Relaxed structures: BaSrPt2As2

In BaSrPt2As2, every Pt atom was replaced by Cu or Pd. Each began in the structure of BaSrPt2As2, and the atoms and the lattice relaxed within its symmetry.

BaSrPt2As2 (P-3m1), relaxed in r2SCAN (our DFT code):
{"group": "P-3m1", "cell": {"a": 4.296, "c": 9.334}, "sites": [["As", "2d", "1/3", "2/3", 0.7421], ["Ba", "1a", 0, 0, 0], ["Pt", "2d", "1/3", "2/3", 0.2626], ["Sr", "1b", 0, 0, 0.5]]}

BaSrPt2As2 (P-3m1), relaxed in PBEsol (our DFT code):
{"group": "P-3m1", "cell": {"a": 4.266, "c": 9.197}, "sites": [["As", "2d", "1/3", "2/3", 0.7431], ["Ba", "1a", 0, 0, 0], ["Pt", "2d", "1/3", "2/3", 0.2626], ["Sr", "1b", 0, 0, 0.5]]}

BaSrPt2As2 (P-3m1), relaxed in optB88-vdW (VASP):
{"group": "P-3m1", "cell": {"a": 4.346, "c": 9.233}, "sites": [["As", "2d", "1/3", "2/3", 0.7436], ["Ba", "1a", 0, 0, 0], ["Pt", "2d", "1/3", "2/3", 0.2638], ["Sr", "1b", 0, 0, 0.5]]}

BaSrPt2As2 (P-3m1), relaxed in SCAN+rVV10 (VASP):
{"group": "P-3m1", "cell": {"a": 4.23, "c": 9.377}, "sites": [["As", "2d", "1/3", "2/3", 0.7424], ["Ba", "1a", 0, 0, 0], ["Pt", "2d", "1/3", "2/3", 0.2625], ["Sr", "1b", 0, 0, 0.5]]}

BaSrPt2As2 (P-3m1), relaxed in r2SCAN+SOC (our DFT code):
{"group": "P-3m1", "cell": {"a": 4.292, "c": 9.327}, "sites": [["As", "2d", "1/3", "2/3", 0.7412], ["Ba", "1a", 0, 0, 0], ["Pt", "2d", "1/3", "2/3", 0.2621], ["Sr", "1b", 0, 0, 0.5]]}

BaSrPt2As2 (P-3m1), relaxed in HSE06 (our DFT code):
{"group": "P-3m1", "cell": {"a": 4.283, "c": 9.362}, "sites": [["As", "2d", "1/3", "2/3", 0.7422], ["Ba", "1a", 0, 0, 0], ["Pt", "2d", "1/3", "2/3", 0.262], ["Sr", "1b", 0, 0, 0.5]]}

BaSrCu2As2 (P-3m1), relaxed in r2SCAN (our DFT code):
{"group": "P-3m1", "cell": {"a": 4.29, "c": 8.91}, "sites": [["As", "2d", "1/3", "2/3", 0.7386], ["Ba", "1a", 0, 0, 0], ["Cu", "2d", "1/3", "2/3", 0.2628], ["Sr", "1b", 0, 0, 0.5]]}

BaSrCu2As2 (P-3m1), relaxed in optB88-vdW (VASP):
{"group": "P-3m1", "cell": {"a": 4.334, "c": 8.831}, "sites": [["As", "2d", "1/3", "2/3", 0.7391], ["Ba", "1a", 0, 0, 0], ["Cu", "2d", "1/3", "2/3", 0.2634], ["Sr", "1b", 0, 0, 0.5]]}

BaSrCu2As2 (P-3m1), relaxed in r2SCAN+SOC (our DFT code):
{"group": "P-3m1", "cell": {"a": 4.29, "c": 8.909}, "sites": [["As", "2d", "1/3", "2/3", 0.7386], ["Ba", "1a", 0, 0, 0], ["Cu", "2d", "1/3", "2/3", 0.2628], ["Sr", "1b", 0, 0, 0.5]]}

BaSrCu2As2 (P-3m1), relaxed in HSE06 (our DFT code):
{"group": "P-3m1", "cell": {"a": 4.332, "c": 8.829}, "sites": [["As", "2d", "1/3", "2/3", 0.7395], ["Ba", "1a", 0, 0, 0], ["Cu", "2d", "1/3", "2/3", 0.2637], ["Sr", "1b", 0, 0, 0.5]]}

BaSrPd2As2 (P-3m1), relaxed in PBEsol (our DFT code):
{"group": "P-3m1", "cell": {"a": 4.28, "c": 9.127}, "sites": [["As", "2d", "1/3", "2/3", 0.742], ["Ba", "1a", 0, 0, 0], ["Pd", "2d", "1/3", "2/3", 0.2619], ["Sr", "1b", 0, 0, 0.5]]}

BaSrPd2As2 (P-3m1), relaxed in optB88-vdW (VASP):
{"group": "P-3m1", "cell": {"a": 4.362, "c": 9.153}, "sites": [["As", "2d", "1/3", "2/3", 0.7419], ["Ba", "1a", 0, 0, 0], ["Pd", "2d", "1/3", "2/3", 0.2631], ["Sr", "1b", 0, 0, 0.5]]}

BaSrPd2As2 (P-3m1), relaxed in SCAN+rVV10 (VASP):
{"group": "P-3m1", "cell": {"a": 4.274, "c": 9.267}, "sites": [["As", "2d", "1/3", "2/3", 0.7412], ["Ba", "1a", 0, 0, 0], ["Pd", "2d", "1/3", "2/3", 0.2619], ["Sr", "1b", 0, 0, 0.5]]}

BaSrPd2As2 (P-3m1), relaxed in r2SCAN+SOC (our DFT code):
{"group": "P-3m1", "cell": {"a": 4.321, "c": 9.256}, "sites": [["As", "2d", "1/3", "2/3", 0.7408], ["Ba", "1a", 0, 0, 0], ["Pd", "2d", "1/3", "2/3", 0.2615], ["Sr", "1b", 0, 0, 0.5]]}

BaSrPd2As2 (P-3m1), relaxed in HSE06 (our DFT code):
{"group": "P-3m1", "cell": {"a": 4.32, "c": 9.257}, "sites": [["As", "2d", "1/3", "2/3", 0.7415], ["Ba", "1a", 0, 0, 0], ["Pd", "2d", "1/3", "2/3", 0.2615], ["Sr", "1b", 0, 0, 0.5]]}

BaSrCu2As2 (P-3m1), held on the lattice of BaSrPt2As2, relaxed in r2SCAN (our DFT code):
{"group": "P-3m1", "cell": {"a": 4.296, "c": 9.334}, "sites": [["As", "2d", "1/3", "2/3", 0.7392], ["Ba", "1a", 0, 0, 0], ["Cu", "2d", "1/3", "2/3", 0.2614], ["Sr", "1b", 0, 0, 0.5]]}

BaSrCu2As2 (P-3m1), held on the lattice of BaSrPt2As2, relaxed in PBEsol (our DFT code):
{"group": "P-3m1", "cell": {"a": 4.266, "c": 9.197}, "sites": [["As", "2d", "1/3", "2/3", 0.7396], ["Ba", "1a", 0, 0, 0], ["Cu", "2d", "1/3", "2/3", 0.2608], ["Sr", "1b", 0, 0, 0.5]]}

BaSrCu2As2 (P-3m1), held on the lattice of BaSrPt2As2, relaxed in optB88-vdW (VASP):
{"group": "P-3m1", "cell": {"a": 4.345, "c": 9.233}, "sites": [["As", "2d", "1/3", "2/3", 0.7396], ["Ba", "1a", 0, 0, 0], ["Cu", "2d", "1/3", "2/3", 0.262], ["Sr", "1b", 0, 0, 0.5]]}

BaSrCu2As2 (P-3m1), held on the lattice of BaSrPt2As2, relaxed in r2SCAN+SOC (our DFT code):
{"group": "P-3m1", "cell": {"a": 4.292, "c": 9.326}, "sites": [["As", "2d", "1/3", "2/3", 0.7392], ["Ba", "1a", 0, 0, 0], ["Cu", "2d", "1/3", "2/3", 0.2614], ["Sr", "1b", 0, 0, 0.5]]}

BaSrCu2As2 (P-3m1), held on the lattice of BaSrPt2As2, relaxed in HSE06 (our DFT code):
{"group": "P-3m1", "cell": {"a": 4.283, "c": 9.36}, "sites": [["As", "2d", "1/3", "2/3", 0.7403], ["Ba", "1a", 0, 0, 0], ["Cu", "2d", "1/3", "2/3", 0.2616], ["Sr", "1b", 0, 0, 0.5]]}
